Pd3Cu2 (R-3m)

Pd3Cu2 was built from Pd3Ag2 (R-3m) by replacing Ag by Cu.

The DFT code relaxed the cell in r2SCAN, with the DFT code's soft PAW datasets, plane waves to 500 eV, Gaussian smearing of 0.1 eV. A copy was also relaxed with the hybrid HSE06, PBEsol and the machine-learned potential MACE-MPA-0.

Computing times, on virtual CPUs of a shared AMD EPYC server
Method | k-points | One run
r2SCAN | 15×15×15 | 1.9 min on 1 CPU
PBEsol | 15×15×15 | 97 s on 1 CPU
r2SCAN+SOC | 15×15×15 | 83 s on 4 CPUs
HSE06 | 12×12×12 | 35 s on 16 CPUs
MACE-MPA-0 | n/a | under 1 s on 1 CPU
One run is the wall time to compute the 5-atom cell from scratch, at fixed geometry with those k-points, plus any analysis of its bands, orbitals and charges, which differs between methods.

HSE06 tends to make a metal's bands too wide and its moments too large, so a GGA is often nearer to measurement. The density of states is a broadened average over interpolated bands, and can be 20% or more from the value at the Fermi level itself. A review of the runs doubts the density of states from HSE06, as the average over energy may be far from the value at the Fermi level itself, and can even change the other way.

data_Pd3Cu2
_symmetry_space_group_name_H-M 'R-3m'
_symmetry_Int_Tables_number 166
_cell_length_a 2.707
_cell_length_b 2.707
_cell_length_c 32.358
_cell_angle_alpha 90
_cell_angle_beta 90
_cell_angle_gamma 120
loop_
_atom_site_label
_atom_site_fract_x
_atom_site_fract_y
_atom_site_fract_z
Pd1 0 0 0
Pd2 0 0 0.4055
Cu1 0 0 0.1966

At 0 K, PBEsol finds no imaginary vibration at the zone centre.

Formation energy (eV/atom): r2SCAN gives −0.033, HSE06 gives −0.075, PBEsol gives −0.027, MACE-MPA-0 gives −0.040
Volume per atom (Å³): r2SCAN gives 13.69, HSE06 gives 13.88, PBEsol gives 13.40, MACE-MPA-0 gives 14.24
Bulk modulus (GPa): r2SCAN gives 175, PBEsol gives 190, MACE-MPA-0 gives 143
Density of states at E_F (states/eV per atom): r2SCAN gives 0.96, HSE06 gives 0.76, PBEsol gives 1.00
Shear modulus (GPa): r2SCAN gives 57, PBEsol gives 66, MACE-MPA-0 gives 52
Debye temperature from elasticity (K): r2SCAN gives 320, PBEsol gives 344, MACE-MPA-0 gives 310
Highest phonon at Γ (cm⁻¹): PBEsol gives 261, MACE-MPA-0 gives 231

It has no band gap in r2SCAN, and the states at the Fermi level are mainly Pd d. It has none in HSE06 either.